Crystal record: LiLuMn3O8 (P3m1)

The starting structure is that of LiYMo3O8 (P3m1), with Mo replaced by Mn, and Y replaced by Lu. With the Lu_3 pseudopotential, Lu's bonds to O and F come out up to about 1% shorter than in all-electron runs with the same functional, and volumes up to 4% smaller.

Method
VASP relaxed the atoms and the lattice in PBE+U, with PBE PAW potentials (Li_sv, O, Mn_pv, Lu_3), a 520 eV cutoff, Gaussian smearing of 0.05 eV, U = 3.9 eV on Mn d and 5×5×5 k-points along the computed cell's own vectors. r2SCAN was run once at that geometry, with no U, from the same starting spins. The spins are collinear and spin–orbit coupling is left out, so no moment has an orbital part. An atom's moment is the part within a sphere round it, so the atoms' moments needn't add up to the cell's. In a test, such moments on V to Ni lay typically 0.2 to 0.4 μB from measured ordered moments. In a test, a search of spin orders like the one below ended with antiparallel spins for three in four known antiferromagnets, and with parallel ones for seven in eight ferromagnets.

Computing times, on virtual CPUs of a shared server
Method | k-points | Work | Runs | Total CPU time
PBE+U (VASP) | 5×5×5 | 1 cell of 13 atoms, relaxed | 6 | 2.1 h
r2SCAN (VASP) | 5×5×5 | 1 cell of 13 atoms, fixed geometry | 1 | 9 min
A total includes any relaxation, mostly from another method's geometry, and further runs for band edges, spin states, other properties or references, whose cells and meshes can differ.

The PBE+U formation energy is against the pure elements, each relaxed by the same method but with no U on Mn. It includes the fitted corrections of Wang et al. (2021) that the Materials Project uses: −0.687 eV for each O and −1.668 eV for each Mn. In a test on known compounds, such values lay typically 0.05 eV per atom from measured enthalpies, and over 0.18 in one case of ten. It doesn't show whether the crystal is stable against other compounds.

Structure
The crystal is trigonal, P3m1 (No. 156), with a = 5.785 Å, c = 4.846 Å. These and the sites are of the conventional cell, and the computed one has 13 atoms.

Element | Site | Position | Spin moment in PBE+U (μB) | Spin moment in r2SCAN (μB)
Li | 1a | 0, 0, 0.6868 | 0.00 | 0.00
O | 1a | 0, 0, 0.0565 | −0.07 | −0.01
O | 3d | 0.0175, 0.5088, 0.0395 | −0.04 | 0.04
O | 1b | 1/3, 2/3, 0.4543 | −0.12 | −0.03
O | 3d | 0.3123, 0.1562, 0.4763 | −0.05 | 0.00
Mn | 3d | 0.1693, 0.3387, 0.2510 | 3.12 | 2.90
Lu | 1c | 2/3, 1/3, 0.7541 | 0.01 | 0.02

Results
Net spin moment of the 13-atom cell: PBE+U gives 9.00 μB, r2SCAN gives 8.99 μB
Formation energy: PBE+U gives −2.349 eV/atom
Volume: PBE+U gives 10.81 Å³ per atom

In PBE+U the state given has parallel spins, and a gap at the computed k-points. Its spins started with sizes of 5 μB on Mn. The crystal was first relaxed from a start with parallel spins, and two other patterns of signs were then tried at that geometry. The first state is the one given. The nearest other had antiparallel spins that cancel, and lay 3 meV per atom of Mn above it. So small a difference leaves the true order open. The relaxation kept the symmetry of the atoms and their starting spins. Any distortions of under 0.02 Å were then averaged out.